Relaxed structures: MgCdZn4O6

Films of MgCdZn4O6 with (010) faces were cut to different thicknesses. Each has the bulk's composition, and bare surfaces. Indices refer to the conventional cell of the ordered crystal (Cm). On the hexagonal axes of the simpler crystal in which Mg and Zn aren't told apart, (010) is of the type {10-10}. The in-plane lattice was held at the bulk's, and all atoms relaxed.

MgCdZn4O6 (Cm), relaxed in PBE (Quantum ESPRESSO):
{"group": "Cm", "cell": {"a": 5.791, "b": 10.031, "c": 5.364, "beta": 90.09}, "sites": [["Cd", "2a", 0.0014, 0, 0.4971], ["Mg", "2a", 0.1585, 0.5, 0.0014], ["O", "2a", 0.1381, 0.5, 0.3708], ["O", "2a", 0.4973, 0.5, 0.9173], ["O", "4b", 0.0005, 0.3344, 0.877], ["O", "4b", 0.1815, 0.1813, 0.3706], ["Zn", "4b", 0.0004, 0.3334, 0.5025], ["Zn", "4b", 0.17, 0.1705, 0.9975]]}

The (010) surface of MgCdZn4O6 (Cm), 5.0 Å film, relaxed in PBE (Quantum ESPRESSO):
12
Lattice="5.3641 -0.0001 0 -0.009 5.7908 0 0 0 16.644" pbc="T T F"
O 1.932 3.849 6.468
O 4.626 0.073 6.73
Zn 0.12 4.187 6.84
Zn 2.786 5.496 6.828
O 1.915 0.726 8.322
Mg 5.314 1.037 8.322
Cd 2.626 2.804 8.322
O 4.86 2.968 8.322
Zn 0.12 4.187 9.804
Zn 2.786 5.496 9.816
O 4.626 0.073 9.914
O 1.932 3.849 10.176

The (010) surface of MgCdZn4O6 (Cm), 10.0 Å film, relaxed in PBE (Quantum ESPRESSO):
24
Lattice="5.3641 -0.0001 0 -0.009 5.7908 0 0 0 21.667" pbc="T T F"
O 1.937 3.878 6.407
O 4.639 0.023 6.78
Zn 2.784 5.513 6.848
Zn 0.133 4.14 6.888
Cd 2.653 2.851 8.219
O 1.953 0.768 8.302
Mg 5.344 0.981 8.333
O 4.89 2.919 8.344
O 4.688 0.045 10
Zn 2.666 5.784 10.02
O 1.984 3.917 10.096
Zn 5.336 3.926 10.051
O 1.989 1.022 11.571
Zn 5.341 1.03 11.616
Zn 2.671 2.889 11.647
O 4.683 2.94 11.667
O 4.894 0.024 13.323
Mg 5.34 3.877 13.334
O 1.949 3.663 13.365
Cd 2.648 5.746 13.448
Zn 0.137 1.244 14.779
Zn 2.789 2.617 14.819
O 4.634 2.918 14.887
O 1.941 0.982 15.26

The (010) surface of MgCdZn4O6 (Cm), 15.1 Å film, relaxed in PBE (Quantum ESPRESSO):
36
Lattice="5.3641 -0.0001 0 -0.009 5.7908 0 0 0 26.69" pbc="T T F"
O 1.932 3.868 6.401
O 4.637 0.008 6.789
Zn 2.78 5.505 6.831
Zn 0.132 4.124 6.9
Cd 2.656 2.847 8.214
O 1.953 0.766 8.279
Mg 5.346 0.97 8.339
O 4.891 2.907 8.357
O 4.694 0.031 10.009
Zn 2.675 5.784 9.986
O 1.991 3.923 10.085
Zn 5.344 3.912 10.064
O 1.985 1.054 11.51
Zn 5.343 1.009 11.64
Zn 2.682 2.913 11.649
O 4.695 2.922 11.69
Cd 2.662 0.024 13.345
O 4.919 0.005 13.345
O 1.986 3.701 13.345
Mg 0 3.835 13.345
Zn 2.682 2.913 15.041
O 4.695 2.922 15
Zn 5.343 1.009 15.05
O 1.985 1.054 15.18
O 1.991 3.923 16.605
Zn 5.344 3.912 16.626
O 4.694 0.031 16.681
Zn 2.675 5.784 16.704
O 4.891 2.907 18.333
O 1.953 0.766 18.411
Mg 5.346 0.97 18.351
Cd 2.656 2.847 18.476
Zn 0.132 4.124 19.79
O 4.637 0.008 19.901
Zn 2.78 5.505 19.859
O 1.932 3.868 20.289
